Relaxed structures: SnSi3C2Ge2

Biaxial strain was applied to SnSi3C2Ge2 in the (001) plane. Positive strain is tensile. Indices refer to the conventional cell of the ordered crystal (Cm). The atoms and the rest of the lattice relaxed, so that the only stress is the imposed one.

SnSi3C2Ge2 (Cm), relaxed in r2SCAN (VASP):
{"group": "Cm", "cell": {"a": 11.639, "b": 3.621, "c": 6.332, "beta": 99.17}, "sites": [["C", "2a", 0.2519, 0, 0.7722], ["C", "2a", 0.4872, 0.5, 0.9425], ["Ge", "2a", 0.0039, 0.5, 0.5224], ["Ge", "2a", 0.261, 0.5, 0.2546], ["Si", "2a", 0.0824, 0, 0.7225], ["Si", "2a", 0.3012, 0, 0.4938], ["Si", "2a", 0.3225, 0.5, 0.9068], ["Sn", "2a", 0.0399, 0.5, 0.1352]]}

SnSi3C2Ge2 (Cm), relaxed in PBE (GPAW):
{"group": "Cm", "cell": {"a": 11.706, "b": 3.636, "c": 6.419, "beta": 99.02}, "sites": [["C", "2a", 0.2523, 0, 0.7739], ["C", "2a", 0.4872, 0.5, 0.9414], ["Ge", "2a", 0.0039, 0.5, 0.5209], ["Ge", "2a", 0.2614, 0.5, 0.2541], ["Si", "2a", 0.0834, 0, 0.7247], ["Si", "2a", 0.3005, 0, 0.4969], ["Si", "2a", 0.3223, 0.5, 0.9048], ["Sn", "2a", 0.039, 0.5, 0.1333]]}

SnSi3C2Ge2 (Cm), -1% biaxial strain in the (001) plane, relaxed in r2SCAN (VASP):
{"group": "Cm", "cell": {"a": 11.523, "b": 3.584, "c": 6.368, "beta": 98.8}, "sites": [["C", "2a", 0.2521, 0, 0.7727], ["C", "2a", 0.4873, 0.5, 0.9423], ["Ge", "2a", 0.0042, 0.5, 0.5211], ["Ge", "2a", 0.2615, 0.5, 0.2543], ["Si", "2a", 0.0824, 0, 0.7231], ["Si", "2a", 0.3009, 0, 0.4946], ["Si", "2a", 0.322, 0.5, 0.9065], ["Sn", "2a", 0.0396, 0.5, 0.1354]]}

SnSi3C2Ge2 (Cm), -1% biaxial strain in the (001) plane, relaxed in PBE (GPAW):
{"group": "Cm", "cell": {"a": 11.589, "b": 3.6, "c": 6.459, "beta": 98.65}, "sites": [["C", "2a", 0.2526, 0, 0.7746], ["C", "2a", 0.4874, 0.5, 0.9413], ["Ge", "2a", 0.0042, 0.5, 0.5195], ["Ge", "2a", 0.2619, 0.5, 0.2538], ["Si", "2a", 0.0834, 0, 0.7253], ["Si", "2a", 0.3, 0, 0.4978], ["Si", "2a", 0.3218, 0.5, 0.9044], ["Sn", "2a", 0.0387, 0.5, 0.1335]]}

SnSi3C2Ge2 (Cm), -0.5% biaxial strain in the (001) plane, relaxed in r2SCAN (VASP):
{"group": "Cm", "cell": {"a": 11.581, "b": 3.603, "c": 6.349, "beta": 98.99}, "sites": [["C", "2a", 0.252, 0, 0.7724], ["C", "2a", 0.4873, 0.5, 0.9424], ["Ge", "2a", 0.004, 0.5, 0.5219], ["Ge", "2a", 0.2612, 0.5, 0.2544], ["Si", "2a", 0.0824, 0, 0.7228], ["Si", "2a", 0.3011, 0, 0.4941], ["Si", "2a", 0.3223, 0.5, 0.9067], ["Sn", "2a", 0.0397, 0.5, 0.1354]]}

SnSi3C2Ge2 (Cm), -0.5% biaxial strain in the (001) plane, relaxed in PBE (GPAW):
{"group": "Cm", "cell": {"a": 11.648, "b": 3.618, "c": 6.439, "beta": 98.84}, "sites": [["C", "2a", 0.2524, 0, 0.7742], ["C", "2a", 0.4873, 0.5, 0.9413], ["Ge", "2a", 0.004, 0.5, 0.5202], ["Ge", "2a", 0.2616, 0.5, 0.2539], ["Si", "2a", 0.0834, 0, 0.725], ["Si", "2a", 0.3003, 0, 0.4974], ["Si", "2a", 0.3221, 0.5, 0.9045], ["Sn", "2a", 0.0389, 0.5, 0.1333]]}

SnSi3C2Ge2 (Cm), +0.5% biaxial strain in the (001) plane, relaxed in r2SCAN (VASP):
{"group": "Cm", "cell": {"a": 11.698, "b": 3.639, "c": 6.317, "beta": 99.35}, "sites": [["C", "2a", 0.2518, 0, 0.7719], ["C", "2a", 0.4871, 0.5, 0.9425], ["Ge", "2a", 0.0037, 0.5, 0.523], ["Ge", "2a", 0.2608, 0.5, 0.2547], ["Si", "2a", 0.0824, 0, 0.7224], ["Si", "2a", 0.3014, 0, 0.4936], ["Si", "2a", 0.3227, 0.5, 0.9069], ["Sn", "2a", 0.0401, 0.5, 0.1351]]}

SnSi3C2Ge2 (Cm), +0.5% biaxial strain in the (001) plane, relaxed in PBE (GPAW):
{"group": "Cm", "cell": {"a": 11.765, "b": 3.654, "c": 6.397, "beta": 99.21}, "sites": [["C", "2a", 0.2522, 0, 0.7736], ["C", "2a", 0.4872, 0.5, 0.9416], ["Ge", "2a", 0.0037, 0.5, 0.5217], ["Ge", "2a", 0.2611, 0.5, 0.2542], ["Si", "2a", 0.0834, 0, 0.7244], ["Si", "2a", 0.3007, 0, 0.4963], ["Si", "2a", 0.3226, 0.5, 0.905], ["Sn", "2a", 0.0392, 0.5, 0.1332]]}

SnSi3C2Ge2 (Cm), +1% biaxial strain in the (001) plane, relaxed in r2SCAN (VASP):
{"group": "Cm", "cell": {"a": 11.756, "b": 3.657, "c": 6.303, "beta": 99.53}, "sites": [["C", "2a", 0.2517, 0, 0.7715], ["C", "2a", 0.487, 0.5, 0.9426], ["Ge", "2a", 0.0035, 0.5, 0.5235], ["Ge", "2a", 0.2606, 0.5, 0.2547], ["Si", "2a", 0.0824, 0, 0.7223], ["Si", "2a", 0.3015, 0, 0.4933], ["Si", "2a", 0.323, 0.5, 0.907], ["Sn", "2a", 0.0402, 0.5, 0.135]]}

SnSi3C2Ge2 (Cm), +1% biaxial strain in the (001) plane, relaxed in PBE (GPAW):
{"group": "Cm", "cell": {"a": 11.823, "b": 3.672, "c": 6.377, "beta": 99.4}, "sites": [["C", "2a", 0.2521, 0, 0.7734], ["C", "2a", 0.4871, 0.5, 0.9417], ["Ge", "2a", 0.0035, 0.5, 0.5224], ["Ge", "2a", 0.2608, 0.5, 0.2544], ["Si", "2a", 0.0834, 0, 0.7241], ["Si", "2a", 0.3008, 0, 0.4959], ["Si", "2a", 0.3229, 0.5, 0.9052], ["Sn", "2a", 0.0394, 0.5, 0.1331]]}

SnSi3C2Ge2 (Cm), +1% biaxial strain in the (001) plane, other dimensions held, relaxed in r2SCAN (VASP):
{"group": "Cm", "cell": {"a": 11.756, "b": 3.657, "c": 6.334, "beta": 99.26}, "sites": [["C", "2a", 0.2516, 0, 0.7711], ["C", "2a", 0.4871, 0.5, 0.9429], ["Ge", "2a", 0.0036, 0.5, 0.5235], ["Ge", "2a", 0.2606, 0.5, 0.2547], ["Si", "2a", 0.0823, 0, 0.7223], ["Si", "2a", 0.3016, 0, 0.4932], ["Si", "2a", 0.323, 0.5, 0.907], ["Sn", "2a", 0.0402, 0.5, 0.1352]]}

SnSi3C2Ge2 (Cm), +1% biaxial strain in the (001) plane, other dimensions held, relaxed in PBE (GPAW):
{"group": "Cm", "cell": {"a": 11.823, "b": 3.672, "c": 6.42, "beta": 99.11}, "sites": [["C", "2a", 0.252, 0, 0.7727], ["C", "2a", 0.4872, 0.5, 0.9419], ["Ge", "2a", 0.0037, 0.5, 0.5224], ["Ge", "2a", 0.2609, 0.5, 0.2544], ["Si", "2a", 0.0833, 0, 0.7243], ["Si", "2a", 0.3009, 0, 0.4959], ["Si", "2a", 0.3229, 0.5, 0.9051], ["Sn", "2a", 0.0393, 0.5, 0.1334]]}
